Relaxed structures: ZnSe

In strained ZnSe, one Se atom in 18 was replaced by As, Sb or Bi. All runs used one cell of 36 atoms, in which the atoms and the lattice normal to the strained plane relaxed.

ZnSe (P63mc), under +0.75% of biaxial strain in the (0001) plane, relaxed in PBEsol (VASP):
{"group": "P6_3mc", "cell": {"a": 4.009, "c": 6.51}, "sites": [["Se", "2b", "1/3", "2/3", 0.6244], ["Zn", "2b", "1/3", "2/3", 0.0006]]}

As substituting for Se in ZnSe (P63mc), under +0.75% of biaxial strain in the (0001) plane, 1 in 18, relaxed in PBEsol (VASP):
{"group": "R3m", "cell": {"a": 12.028, "c": 19.568}, "sites": [["As", "3a", 0, 0, 0.9867], ["Se", "3a", 0, 0, 0.32], ["Se", "3a", 0, 0, 0.6525], ["Se", "9b", 0.1101, 0.555, 0.4852], ["Se", "9b", 0.1107, 0.5554, 0.1528], ["Se", "9b", 0.1109, 0.2218, 0.1538], ["Se", "18c", 0.0002, 0.3342, 0.6526], ["Zn", "3a", 0, 0, 0.1081], ["Zn", "3a", 0, 0, 0.4453], ["Zn", "3a", 0, 0, 0.778], ["Zn", "9b", 0.1081, 0.2163, 0.9441], ["Zn", "9b", 0.1106, 0.5553, 0.2783], ["Zn", "9b", 0.1108, 0.5554, 0.945], ["Zn", "18c", 0.0006, 0.3346, 0.7777]]}

Sb substituting for Se in ZnSe (P63mc), under +0.75% of biaxial strain in the (0001) plane, 1 in 18, spin-polarized, relaxed in PBEsol (VASP):
{"group": "R3m", "cell": {"a": 12.028, "c": 19.732}, "sites": [["Sb", "3a", 0, 0, 0.9874], ["Se", "3a", 0, 0, 0.3207], ["Se", "3a", 0, 0, 0.6527], ["Se", "9b", 0.1086, 0.5543, 0.483], ["Se", "9b", 0.1095, 0.5548, 0.8226], ["Se", "9b", 0.1107, 0.5553, 0.153], ["Se", "18c", 0.0001, 0.3338, 0.9864], ["Zn", "3a", 0, 0, 0.1155], ["Zn", "3a", 0, 0, 0.4454], ["Zn", "3a", 0, 0, 0.7778], ["Zn", "9b", 0.1033, 0.5517, 0.6066], ["Zn", "9b", 0.1105, 0.5552, 0.9462], ["Zn", "9b", 0.1111, 0.2221, 0.611], ["Zn", "18c", 0.0003, 0.3359, 0.7775]]}

Bi substituting for Se in ZnSe (P63mc), under +0.75% of biaxial strain in the (0001) plane, 1 in 18, spin-polarized, relaxed in PBEsol (VASP):
{"group": "R3m", "cell": {"a": 12.028, "c": 19.793}, "sites": [["Bi", "3a", 0, 0, 0.9882], ["Se", "3a", 0, 0, 0.3208], ["Se", "3a", 0, 0, 0.6527], ["Se", "9b", 0.1081, 0.5541, 0.4821], ["Se", "9b", 0.1085, 0.5542, 0.8235], ["Se", "9b", 0.1107, 0.5553, 0.153], ["Se", "18c", 0.0007, 0.3335, 0.3199], ["Zn", "3a", 0, 0, 0.1192], ["Zn", "3a", 0, 0, 0.4453], ["Zn", "3a", 0, 0, 0.7776], ["Zn", "9b", 0.098, 0.549, 0.605], ["Zn", "9b", 0.11, 0.555, 0.9467], ["Zn", "9b", 0.111, 0.2219, 0.6107], ["Zn", "18c", 0.0001, 0.3362, 0.7773]]}
